Relaxed structures: Mg3Y4Ag

Biaxial strain was applied to Mg3Y4Ag in the (110) plane. Positive strain is tensile. The atoms and the rest of the lattice relaxed, so that the only stress is the imposed one.

Mg3Y4Ag (P4/mmm), -0.5% biaxial strain in the (110) plane, relaxed in r2SCAN (VASP):
{"group": "Cmmm", "cell": {"a": 5.285, "b": 5.326, "c": 15.01}, "sites": [["Ag", "2c", 0, 0.5, 0.5], ["Mg", "2b", 0, 0.5, 0], ["Mg", "4l", 0, 0.5, 0.254], ["Y", "4k", 0, 0, 0.128], ["Y", "4k", 0, 0, 0.3847]]}

Mg3Y4Ag (P4/mmm), -0.5% biaxial strain in the (110) plane, relaxed in PBEsol (GPAW):
{"group": "Cmmm", "cell": {"a": 5.215, "b": 5.256, "c": 14.737}, "sites": [["Ag", "2c", 0, 0.5, 0.5], ["Mg", "2b", 0, 0.5, 0], ["Mg", "4l", 0, 0.5, 0.2544], ["Y", "4k", 0, 0, 0.129], ["Y", "4k", 0, 0, 0.3843]]}

Mg3Y4Ag (P4/mmm), -1% biaxial strain in the (110) plane, relaxed in r2SCAN (VASP):
{"group": "Cmmm", "cell": {"a": 5.258, "b": 5.34, "c": 14.934}, "sites": [["Ag", "2c", 0, 0.5, 0.5], ["Mg", "2b", 0, 0.5, 0], ["Mg", "4l", 0, 0.5, 0.2539], ["Y", "4k", 0, 0, 0.128], ["Y", "4k", 0, 0, 0.3845]]}

Mg3Y4Ag (P4/mmm), -1% biaxial strain in the (110) plane, relaxed in PBEsol (GPAW):
{"group": "Cmmm", "cell": {"a": 5.189, "b": 5.271, "c": 14.663}, "sites": [["Ag", "2c", 0, 0.5, 0.5], ["Mg", "2b", 0, 0.5, 0], ["Mg", "4l", 0, 0.5, 0.2543], ["Y", "4k", 0, 0, 0.129], ["Y", "4k", 0, 0, 0.3841]]}

Mg3Y4Ag (P4/mmm), -1.5% biaxial strain in the (110) plane, relaxed in r2SCAN (VASP):
{"group": "Cmmm", "cell": {"a": 5.232, "b": 5.353, "c": 14.859}, "sites": [["Ag", "2c", 0, 0.5, 0.5], ["Mg", "2b", 0, 0.5, 0], ["Mg", "4l", 0, 0.5, 0.2539], ["Y", "4k", 0, 0, 0.1281], ["Y", "4k", 0, 0, 0.3843]]}

Mg3Y4Ag (P4/mmm), -1.5% biaxial strain in the (110) plane, relaxed in PBEsol (GPAW):
{"group": "Cmmm", "cell": {"a": 5.163, "b": 5.285, "c": 14.589}, "sites": [["Ag", "2c", 0, 0.5, 0.5], ["Mg", "2b", 0, 0.5, 0], ["Mg", "4l", 0, 0.5, 0.2541], ["Y", "4k", 0, 0, 0.1289], ["Y", "4k", 0, 0, 0.3838]]}

Mg3Y4Ag (P4/mmm), -1.5% biaxial strain in the (110) plane, other dimensions held, relaxed in r2SCAN (VASP):
{"group": "Cmmm", "cell": {"a": 5.232, "b": 5.311, "c": 14.859}, "sites": [["Ag", "2c", 0, 0.5, 0.5], ["Mg", "2b", 0, 0.5, 0], ["Mg", "4l", 0, 0.5, 0.2538], ["Y", "4k", 0, 0, 0.128], ["Y", "4k", 0, 0, 0.3842]]}

Mg3Y4Ag (P4/mmm), -1.5% biaxial strain in the (110) plane, other dimensions held, relaxed in PBEsol (GPAW):
{"group": "Cmmm", "cell": {"a": 5.163, "b": 5.241, "c": 14.589}, "sites": [["Ag", "2c", 0, 0.5, 0.5], ["Mg", "2b", 0, 0.5, 0], ["Mg", "4l", 0, 0.5, 0.2541], ["Y", "4k", 0, 0, 0.129], ["Y", "4k", 0, 0, 0.3837]]}
